Relaxed structures: ZrTi2PdNi3P4

Biaxial strain was applied to ZrTi2PdNi3P4 in the (001) plane. Positive strain is tensile. Indices refer to the conventional cell of the ordered crystal (Pm). The atoms and the rest of the lattice relaxed, so that the only stress is the imposed one.

ZrTi2PdNi3P4 (Pm), -1.5% biaxial strain in the (001) plane, relaxed in r2SCAN (VASP):
{"group": "Pm", "cell": {"a": 6.089, "b": 3.586, "c": 7.013, "beta": 90.89}, "sites": [["Ni", "1a", 0.122, 0, 0.3956], ["Ni", "1a", 0.6048, 0, 0.7651], ["Ni", "1b", 0.3349, 0.5, 0.8791], ["P", "1a", 0.2227, 0, 0.7019], ["P", "1a", 0.7365, 0, 0.4773], ["P", "1b", 0.209, 0.5, 0.1989], ["P", "1b", 0.7231, 0.5, 0.9228], ["Pd", "1b", 0.834, 0.5, 0.2735], ["Ti", "1a", 0.0049, 0, 0.988], ["Ti", "1b", 0.4417, 0.5, 0.5138], ["Zr", "1a", 0.5046, 0, 0.1443]]}

ZrTi2PdNi3P4 (Pm), -1.5% biaxial strain in the (001) plane, relaxed in PBEsol (VASP):
{"group": "Pm", "cell": {"a": 6.026, "b": 3.56, "c": 6.993, "beta": 90.89}, "sites": [["Ni", "1a", 0.1216, 0, 0.3942], ["Ni", "1a", 0.6043, 0, 0.7651], ["Ni", "1b", 0.3339, 0.5, 0.8787], ["P", "1a", 0.2188, 0, 0.7008], ["P", "1a", 0.7395, 0, 0.4784], ["P", "1b", 0.2093, 0.5, 0.1979], ["P", "1b", 0.7243, 0.5, 0.923], ["Pd", "1b", 0.8336, 0.5, 0.2742], ["Ti", "1a", 0.0055, 0, 0.991], ["Ti", "1b", 0.4415, 0.5, 0.5124], ["Zr", "1a", 0.5059, 0, 0.1443]]}

ZrTi2PdNi3P4 (Pm), +1.5% biaxial strain in the (001) plane, relaxed in r2SCAN (VASP):
{"group": "Pm", "cell": {"a": 6.275, "b": 3.695, "c": 6.853, "beta": 91.36}, "sites": [["Ni", "1a", 0.1265, 0, 0.387], ["Ni", "1a", 0.605, 0, 0.7682], ["Ni", "1b", 0.3325, 0.5, 0.8804], ["P", "1a", 0.231, 0, 0.7029], ["P", "1a", 0.7315, 0, 0.4736], ["P", "1b", 0.2094, 0.5, 0.2013], ["P", "1b", 0.7194, 0.5, 0.9257], ["Pd", "1b", 0.8356, 0.5, 0.2757], ["Ti", "1a", 0.0004, 0, 0.9849], ["Ti", "1b", 0.4464, 0.5, 0.5167], ["Zr", "1a", 0.5004, 0, 0.1439]]}

ZrTi2PdNi3P4 (Pm), +1.5% biaxial strain in the (001) plane, relaxed in PBEsol (VASP):
{"group": "Pm", "cell": {"a": 6.21, "b": 3.669, "c": 6.833, "beta": 91.3}, "sites": [["Ni", "1a", 0.1237, 0, 0.3871], ["Ni", "1a", 0.6044, 0, 0.7682], ["Ni", "1b", 0.3325, 0.5, 0.8799], ["P", "1a", 0.2284, 0, 0.7017], ["P", "1a", 0.7364, 0, 0.4749], ["P", "1b", 0.209, 0.5, 0.2003], ["P", "1b", 0.7202, 0.5, 0.9254], ["Pd", "1b", 0.8349, 0.5, 0.2757], ["Ti", "1a", 0.0009, 0, 0.9879], ["Ti", "1b", 0.4466, 0.5, 0.5149], ["Zr", "1a", 0.5013, 0, 0.1444]]}

ZrTi2PdNi3P4 (Pm), +3% biaxial strain in the (001) plane, relaxed in r2SCAN (VASP):
{"group": "Pm", "cell": {"a": 6.368, "b": 3.75, "c": 6.781, "beta": 91.65}, "sites": [["Ni", "1a", 0.13, 0, 0.3829], ["Ni", "1a", 0.6056, 0, 0.7694], ["Ni", "1b", 0.3311, 0.5, 0.8809], ["P", "1a", 0.2351, 0, 0.7039], ["P", "1a", 0.7286, 0, 0.4715], ["P", "1b", 0.2096, 0.5, 0.2026], ["P", "1b", 0.7172, 0.5, 0.9269], ["Pd", "1b", 0.8363, 0.5, 0.2773], ["Ti", "1a", 0.9981, 0, 0.9831], ["Ti", "1b", 0.4487, 0.5, 0.5185], ["Zr", "1a", 0.4981, 0, 0.1433]]}

ZrTi2PdNi3P4 (Pm), +3% biaxial strain in the (001) plane, relaxed in PBEsol (VASP):
{"group": "Pm", "cell": {"a": 6.301, "b": 3.723, "c": 6.759, "beta": 91.55}, "sites": [["Ni", "1a", 0.1258, 0, 0.3837], ["Ni", "1a", 0.6051, 0, 0.7693], ["Ni", "1b", 0.3314, 0.5, 0.8804], ["P", "1a", 0.2333, 0, 0.7027], ["P", "1a", 0.7344, 0, 0.473], ["P", "1b", 0.2087, 0.5, 0.2016], ["P", "1b", 0.7178, 0.5, 0.9265], ["Pd", "1b", 0.8355, 0.5, 0.2769], ["Ti", "1a", 0.9986, 0, 0.986], ["Ti", "1b", 0.4491, 0.5, 0.5164], ["Zr", "1a", 0.4988, 0, 0.1441]]}

ZrTi2PdNi3P4 (Pm), +3% biaxial strain in the (001) plane, other dimensions held, relaxed in r2SCAN (VASP):
{"group": "Pm", "cell": {"a": 6.368, "b": 3.75, "c": 6.93, "beta": 91.15}, "sites": [["Ni", "1a", 0.1306, 0, 0.3853], ["Ni", "1a", 0.6045, 0, 0.7681], ["Ni", "1b", 0.3343, 0.5, 0.8812], ["P", "1a", 0.2337, 0, 0.7046], ["P", "1a", 0.7249, 0, 0.4703], ["P", "1b", 0.21, 0.5, 0.2025], ["P", "1b", 0.7182, 0.5, 0.9273], ["Pd", "1b", 0.8355, 0.5, 0.2753], ["Ti", "1a", 0.0005, 0, 0.9853], ["Ti", "1b", 0.4458, 0.5, 0.5175], ["Zr", "1a", 0.5001, 0, 0.1429]]}

ZrTi2PdNi3P4 (Pm), +3% biaxial strain in the (001) plane, other dimensions held, relaxed in PBEsol (VASP):
{"group": "Pm", "cell": {"a": 6.301, "b": 3.723, "c": 6.91, "beta": 91.12}, "sites": [["Ni", "1a", 0.1261, 0, 0.386], ["Ni", "1a", 0.6045, 0, 0.7678], ["Ni", "1b", 0.3344, 0.5, 0.8807], ["P", "1a", 0.2319, 0, 0.7033], ["P", "1a", 0.731, 0, 0.4715], ["P", "1b", 0.2091, 0.5, 0.2015], ["P", "1b", 0.7185, 0.5, 0.9271], ["Pd", "1b", 0.8347, 0.5, 0.2751], ["Ti", "1a", 0.001, 0, 0.9882], ["Ti", "1b", 0.4464, 0.5, 0.5155], ["Zr", "1a", 0.5006, 0, 0.1435]]}
